Relaxed structures: Na2Rh

Hydrostatic pressure was applied to Na2Rh. The atoms and the lattice relaxed at each pressure.

Na2Rh (Fm-3m), spin-polarized, relaxed in r2SCAN (our DFT code):
{"group": "Fm-3m", "cell": {"a": 6.906}, "sites": [["Na", "8c", 0.25, 0.25, 0.25], ["Rh", "4a", 0, 0, 0]]}

Na2Rh (Fm-3m), spin-polarized, relaxed in LDA (GPAW):
{"group": "Fm-3m", "cell": {"a": 6.527}, "sites": [["Na", "8c", 0.25, 0.25, 0.25], ["Rh", "4a", 0, 0, 0]]}

Na2Rh (Fm-3m), spin-polarized, relaxed in SCAN (GPAW):
{"group": "Fm-3m", "cell": {"a": 6.907}, "sites": [["Na", "8c", 0.25, 0.25, 0.25], ["Rh", "4a", 0, 0, 0]]}

Na2Rh (Fm-3m), spin-polarized, relaxed in HSE06 (our DFT code):
{"group": "Fm-3m", "cell": {"a": 7.019}, "sites": [["Na", "8c", 0.25, 0.25, 0.25], ["Rh", "4a", 0, 0, 0]]}

Na2Rh (Fm-3m), at 1 GPa, spin-polarized, relaxed in r2SCAN (our DFT code):
{"group": "Fm-3m", "cell": {"a": 6.657}, "sites": [["Na", "8c", 0.25, 0.25, 0.25], ["Rh", "4a", 0, 0, 0]]}

Na2Rh (Fm-3m), at 1 GPa, spin-polarized, relaxed in PBEsol (our DFT code):
{"group": "Fm-3m", "cell": {"a": 6.584}, "sites": [["Na", "8c", 0.25, 0.25, 0.25], ["Rh", "4a", 0, 0, 0]]}

Na2Rh (Fm-3m), at 1 GPa, spin-polarized, relaxed in SCAN (GPAW):
{"group": "Fm-3m", "cell": {"a": 6.66}, "sites": [["Na", "8c", 0.25, 0.25, 0.25], ["Rh", "4a", 0, 0, 0]]}

Na2Rh (Fm-3m), at 2 GPa, spin-polarized, relaxed in r2SCAN (our DFT code) (doubtful: the run may have ended in a false, metastable or unconverged electronic or spin state):
{"group": "Fm-3m", "cell": {"a": 6.537}, "sites": [["Na", "8c", 0.25, 0.25, 0.25], ["Rh", "4a", 0, 0, 0]]}

Na2Rh (Fm-3m), at 2 GPa, spin-polarized, relaxed in PBEsol (our DFT code):
{"group": "Fm-3m", "cell": {"a": 6.489}, "sites": [["Na", "8c", 0.25, 0.25, 0.25], ["Rh", "4a", 0, 0, 0]]}

Na2Rh (Fm-3m), at 2 GPa, spin-polarized, relaxed in SCAN (GPAW):
{"group": "Fm-3m", "cell": {"a": 6.581}, "sites": [["Na", "8c", 0.25, 0.25, 0.25], ["Rh", "4a", 0, 0, 0]]}

Na2Rh (Fm-3m), at 3 GPa, spin-polarized, relaxed in r2SCAN (our DFT code):
{"group": "Fm-3m", "cell": {"a": 6.418}, "sites": [["Na", "8c", 0.25, 0.25, 0.25], ["Rh", "4a", 0, 0, 0]]}

Na2Rh (Fm-3m), at 3 GPa, spin-polarized, relaxed in PBEsol (our DFT code):
{"group": "Fm-3m", "cell": {"a": 6.419}, "sites": [["Na", "8c", 0.25, 0.25, 0.25], ["Rh", "4a", 0, 0, 0]]}

Na2Rh (Fm-3m), at 3 GPa, spin-polarized, relaxed in SCAN (GPAW) (doubtful):
{"group": "Fm-3m", "cell": {"a": 6.505}, "sites": [["Na", "8c", 0.25, 0.25, 0.25], ["Rh", "4a", 0, 0, 0]]}

Na2Rh (Fm-3m), at 4 GPa, spin-polarized, relaxed in r2SCAN (our DFT code):
{"group": "Fm-3m", "cell": {"a": 6.358}, "sites": [["Na", "8c", 0.25, 0.25, 0.25], ["Rh", "4a", 0, 0, 0]]}

Na2Rh (Fm-3m), at 4 GPa, spin-polarized, relaxed in PBEsol (our DFT code):
{"group": "Fm-3m", "cell": {"a": 6.359}, "sites": [["Na", "8c", 0.25, 0.25, 0.25], ["Rh", "4a", 0, 0, 0]]}

Na2Rh (Fm-3m), at 4 GPa, spin-polarized, relaxed in LDA (GPAW):
{"group": "Fm-3m", "cell": {"a": 6.256}, "sites": [["Na", "8c", 0.25, 0.25, 0.25], ["Rh", "4a", 0, 0, 0]]}

Na2Rh (Fm-3m), at 4 GPa, spin-polarized, relaxed in SCAN (GPAW) (doubtful):
{"group": "Fm-3m", "cell": {"a": 6.435}, "sites": [["Na", "8c", 0.25, 0.25, 0.25], ["Rh", "4a", 0, 0, 0]]}
